Hexagonal RbNaBeF4 from first principles

This crystal was modelled from KNaBeF4 (P63; itself made from KLiBeF4 by substitution) by replacing K by Rb.

How was it computed?
r2SCAN: meta-GGA DFT (VASP), gave the structure
HSE06@PBE: hybrid DFT (GPAW), at the r2SCAN geometry
PBEsol: plane-wave DFT (GPAW), relaxed for itself
SevenNet-0: machine-learned potential, relaxed for itself

Computing times, on virtual CPUs of a shared Intel Xeon server
Method | k-points | One run
r2SCAN (VASP) | 6×6×3 | not given
PBEsol (GPAW) | 6×6×3 | 1.8 min on 2 CPUs
MS2 (VASP) | 6×6×3 | not given
HSE06@PBE (GPAW) | 3×3×2 | 78 s on 4 CPUs
SevenNet-0 | n/a | under 1 s on 1 CPU
One run is the wall time to compute the 14-atom cell from scratch, at fixed geometry with those k-points, plus any analysis of its bands, orbitals and charges, which differs between methods.

Where are the atoms?
Hexagonal, P63 (No. 173), with a = 5.381 Å, c = 9.048 Å
Be 2b (1/3, 2/3, 0.197)
F 6c (0.0850, 0.3737, 0.252), 2b (1/3, 2/3, 0.025)
Na 2b (2/3, 1/3, 0.289)
Rb 2a (0, 0, 0.500)

Na has 4 F at 2.13 to 2.18 Å; Be has 4 F at 1.55 to 1.56 Å.

What does the calculation predict?
Property | r2SCAN | HSE06@PBE | PBEsol | SevenNet-0
Band gap (eV) | 7.03 | 8.47 | 6.26 | n/a
Formation energy (eV/atom) | −3.263 | n/a | −2.987 | −3.008
Volume per atom (Å³) | 16.20 | n/a | 16.44 | 17.13
Bulk modulus (GPa) | n/a | n/a | n/a | 23
Harmonic-mean electron mass (m_e) | 0.622 | n/a | 0.600 | n/a

In r2SCAN the gap is indirect; the valence edge is mainly F p; the conduction edge is mainly F s, Rb s and Na s.

What is known of its stability?
At 0 K, SevenNet-0 finds a vibration that is very soft or unstable.